Relaxed structures: Hg2STe

One point defect at a time was put into Hg2STe: Te vacancy; Te-on-Hg antisite; F interstitial. The perfect cell has 32 atoms. Its lattice was held, and the atoms relaxed.

A neutral Te vacancy in Hg2STe (I-42d), 32-atom cell, relaxed in PBEsol:
31
Lattice="-6.1966 -6.1966 0 6.1966 -6.1966 0 0 -6.1966 12.3281" pbc="T T T"
S -3.085 -3.124 0.014
S -3.103 -9.313 0.051
Te -5.962 -6.504 0.262
Hg -1.671 -10.967 1.3
Hg -2.168 -5.097 1.291
Hg 1.678 -7.86 1.602
Hg -4.922 -8.52 2.165
S 3.074 -6.176 2.984
Te -0.138 -9.31 3.095
S -3.194 -6.366 3.122
Hg 1.521 -4.283 4.052
Hg 1.566 -10.994 4.489
Hg -1.465 -7.366 4.762
Hg 4.387 -7.041 4.878
S 0.191 -5.903 5.95
Te -3.059 -9.259 6.112
Te 3.174 -9.276 6.081
S 0.088 -12.373 6.213
Hg 1.403 -7.595 7.508
Hg 4.924 -10.864 7.662
Hg -1.316 -10.782 7.736
Hg 1.372 -14.069 7.781
S 0.069 -9.169 9.145
Te -3.027 -12.427 9.243
Te 3.147 -12.399 9.235
S 0.007 -15.563 9.354
Hg 1.641 -10.486 10.669
Hg -4.628 -10.773 10.835
Hg -1.453 -7.876 10.845
Hg -1.518 -14.155 10.929
Te 0.084 -12.299 12.323

A neutral Te vacancy in Hg2STe (I-42d), 32-atom cell, relaxed in r2SCAN:
31
Lattice="-6.2515 -6.2515 0 6.2515 -6.2515 0 0 -6.2515 12.4619" pbc="T T T"
S -3.049 -9.432 0.033
Te -5.95 -6.534 0.136
S -3.088 -3.186 0.141
Hg -1.567 -11.1 1.286
Hg -2.079 -5.281 1.407
Hg 1.579 -7.92 1.62
Hg 1.067 -2.168 2.041
S 3.144 -6.266 2.987
Te -0.216 -9.347 3.173
S -3.234 -6.388 3.256
Hg 1.869 -4.099 3.687
Hg 1.681 -10.871 4.469
Hg 4.341 -7.149 4.978
Hg -1.637 -7.46 5.057
S 0.132 -6.067 6.139
S 0.065 -12.442 6.208
Te -3.183 -9.489 6.198
Te 3.241 -9.373 6.295
Hg 1.263 -7.789 7.606
Hg 1.223 -14.202 7.68
Hg 5.008 -11.15 7.914
Hg -1.325 -11.008 7.873
Te 3.084 -12.623 9.344
S 0.001 -9.324 9.302
S -0.002 -15.668 9.444
Te -3.112 -12.604 9.352
Hg -4.391 -10.568 10.745
Hg 1.805 -10.475 10.689
Hg -1.496 -14.223 11.114
Hg -1.541 -7.947 11.053
Te 0.127 -12.34 12.433

A neutral Te-on-Hg antisite in Hg2STe (I-42d), 32-atom cell, spin-polarized, relaxed in PBEsol:
32
Lattice="-6.1966 -6.1966 0 6.1966 -6.1966 0 0 -6.1966 12.3281" pbc="T T T"
Te -0.007 -12.379 0.101
Te 0.026 -6.197 0.056
Hg -4.321 -7.778 1.427
Hg -1.553 -4.305 1.434
Hg 1.682 -7.854 1.631
Hg -1.685 -10.71 1.673
S -2.778 -6.203 2.81
S 3.042 -6.152 3.053
Te 0.066 -2.885 3.18
Te 0.173 -9.494 3.345
Hg -1.337 -7.434 4.501
Te 1.549 -12.147 4.623
Hg 1.549 -4.812 4.623
Hg 4.435 -7.434 4.745
Te 2.925 -9.494 5.901
Te -3.164 -9.082 6.066
S 0.057 -6.152 6.193
S -0.32 -12.4 6.436
Hg 4.783 -10.71 7.573
Hg 1.416 -7.854 7.615
Hg 1.223 -13.974 7.819
Hg -1.545 -10.501 7.812
Te 3.106 -12.379 9.145
Te -3.124 -12.394 9.19
S -0.076 -15.553 9.285
S 0.038 -9.234 9.316
Hg -1.549 -14.065 10.787
Hg -4.676 -10.723 10.806
Hg 1.578 -10.723 10.768
Hg -1.549 -7.823 10.787
S 3.061 -15.431 12.259
S 3.174 -9.357 12.289

A neutral Te-on-Hg antisite in Hg2STe (I-42d), 32-atom cell, spin-polarized, relaxed in r2SCAN:
32
Lattice="-6.2515 -6.2515 0 6.2515 -6.2515 0 0 -6.2515 12.4619" pbc="T T T"
Te -0.011 -12.491 0.125
Te 0.036 -6.256 0.06
Hg -1.564 -4.345 1.439
Hg -4.408 -7.922 1.452
Hg 1.706 -7.953 1.636
Hg -1.717 -10.779 1.686
S -2.843 -6.262 2.829
S 3.064 -6.208 3.078
Te 0.025 -2.932 3.233
Te 0.144 -9.55 3.364
Hg -1.32 -7.424 4.507
Te 1.563 -12.227 4.673
Hg 1.563 -4.849 4.673
Hg 4.446 -7.424 4.839
Te 2.981 -9.55 5.982
Te -3.151 -9.184 6.113
S 0.062 -6.208 6.268
S -0.282 -12.514 6.518
Hg 4.843 -10.779 7.66
Hg 1.42 -7.953 7.71
Hg 1.282 -14.174 7.894
Hg -1.562 -10.596 7.907
Te 3.137 -12.491 9.222
Te -3.162 -12.508 9.286
S -0.071 -15.692 9.404
S 0.029 -9.323 9.429
Hg -1.563 -14.161 10.904
Hg -4.721 -10.85 10.939
Hg 1.595 -10.85 10.869
Hg -1.563 -7.853 10.904
S 3.097 -15.574 12.38
S 3.197 -9.44 12.404

A neutral F interstitial in Hg2STe (I-42d), 32-atom cell, relaxed in PBEsol:
33
Lattice="-6.1966 -6.1966 0 6.1966 -6.1966 0 0 -6.1966 12.3281" pbc="T T T"
S 2.957 -9.024 0.004
Te 0.021 -0.046 0.001
S -2.933 -9.093 0.075
Te 0.047 -5.558 0.529
Hg -1.741 -10.843 1.459
Hg -2.613 -4.556 1.576
Hg -4.476 -7.727 1.679
Hg 1.738 -7.451 1.761
Te 0.07 -3.473 2.809
Te 0.088 -9.314 3.015
S -3.145 -6.231 3.247
S 3.314 -6.115 3.198
Hg 4.77 -7.811 4.469
Hg -1.363 -7.611 4.633
Hg 1.702 -4.775 4.717
Hg 1.484 -10.965 4.81
S -0.017 -12.518 6.106
Te 3.169 -9.293 6.226
Te -3.024 -9.197 6.241
S 0.092 -6.189 6.164
Hg -1.309 -10.952 7.639
Hg 4.736 -11.105 7.704
Hg 1.329 -13.89 7.776
Hg 1.426 -7.679 7.767
S -0.012 -15.619 9.112
S 0.061 -9.332 9.198
Te -3.109 -12.252 9.341
Te 2.973 -12.365 9.438
Hg -1.742 -14.382 10.373
Hg -1.472 -7.985 10.657
Hg -4.783 -10.485 10.91
Hg 1.597 -10.368 10.962
F 0.167 -13.233 11.327

A neutral F interstitial in Hg2STe (I-42d), 32-atom cell, relaxed in r2SCAN:
33
Lattice="-6.2515 -6.2515 0 6.2515 -6.2515 0 0 -6.2515 12.4619" pbc="T T T"
S -2.927 -9.159 0.041
S 3.029 -9.085 0.033
Te 0.012 -5.646 0.512
Hg -1.808 -10.982 1.414
Hg -2.798 -4.582 1.633
Hg -4.485 -7.816 1.725
Hg 1.72 -7.485 1.815
Te 0.086 -3.53 2.796
Te 0.078 -9.422 3.016
S 3.363 -6.174 3.234
S -3.159 -6.284 3.295
Hg 4.85 -7.917 4.473
Hg -1.289 -7.722 4.717
Hg 1.741 -4.766 4.749
Hg 1.473 -11.026 4.899
S -0.012 -12.646 6.169
S 0.13 -6.234 6.235
Te 3.216 -9.363 6.287
Te -3.039 -9.26 6.316
Hg 4.726 -11.273 7.749
Hg -1.38 -11.118 7.704
Hg 1.338 -14.004 7.887
Hg 1.481 -7.728 7.884
S -0.011 -15.794 9.19
S 0.092 -9.453 9.27
Te -3.154 -12.327 9.508
Te 2.989 -12.474 9.567
Hg -1.738 -14.487 10.398
Hg -1.414 -8.014 10.671
Hg 1.347 -16.683 11.131
Hg 1.573 -10.43 11.14
F 0.17 -13.391 11.473
Te 0.051 -6.301 12.459
